Computed properties of PdPtNi4B2 (Amm2)

PdPtNi4B2 was derived from PtNi2B (Cmcm) by replacing 50% of the Pt by Pd in an ordered pattern.

How was it computed?
Our DFT code relaxed the cell in r2SCAN, with our DFT code's soft PAW datasets, plane waves to 500 eV, Gaussian smearing of 0.1 eV. A copy was also relaxed with the hybrid HSE06 (our DFT code) and PBEsol (our DFT code).

Computing times, on virtual CPUs of a shared AMD EPYC server
Method | k-points | One run
r2SCAN (our DFT code) | 15×15×6 | 4 min on 1 CPU
PBEsol (our DFT code) | 15×15×6 | 2.2 min on 1 CPU
r2SCAN+rVV10 (our DFT code) | 15×15×6 | 2.7 min on 2 CPUs
HSE12+SOC (our DFT code) | 12×12×5 | 6.3 min on 16 CPUs
HSE06 (our DFT code) | 12×12×5 | 1.9 min on 8 CPUs
One run is the wall time to compute the 8-atom cell from scratch, at fixed geometry with those k-points, plus any analysis of its bands, orbitals and charges, which differs between methods.

The properties listed below are for a state with no moment on Ni. HSE06 tends to make a metal's bands too wide and its moments too large, so a GGA is often nearer to measurement. The density of states is a broadened average over interpolated bands, and can be 20% or more from the value at the Fermi level itself.

Where are the atoms?
The crystal is orthorhombic (Amm2). Its primitive cell in fractional coordinates:
a, b, c = 4.394, 4.394, 6.772 Å; α, β, γ = 90°, 90°, 140.77°
B 0.2761 0.7239 0.25
B 0.7251 0.2749 0.75
Ni 0.8543 0.1457 0.0676
Ni 0.1453 0.8547 0.9343
Ni 0.1453 0.8547 0.5657
Ni 0.8543 0.1457 0.4324
Pd 0.5713 0.4287 0.25
Pt 0.4284 0.5716 0.75

What does the calculation predict?
Property | Method and value
Formation energy (eV/atom) | r2SCAN gives −0.223, HSE06 gives −0.219, PBEsol gives −0.273
Volume per atom (Å³) | r2SCAN gives 10.34, HSE06 gives 10.35, PBEsol gives 10.22
Bulk modulus (GPa) | r2SCAN gives 233, PBEsol gives 243
Density of states within 0.4 eV of E_F (states/eV per atom) | r2SCAN gives 0.70, HSE06 gives 0.34, PBEsol gives 0.75
Shear modulus (GPa) | r2SCAN gives 52, PBEsol gives 53

It has no band gap in r2SCAN, and the states at the Fermi level are mainly Ni d. It has none in HSE12+SOC or HSE06 either. mBEEF in the program VASP has no result, as its relaxation didn't settle in 14 steps.

What is known of its stability?
At 0 K, PBEsol finds no imaginary vibration at the zone centre.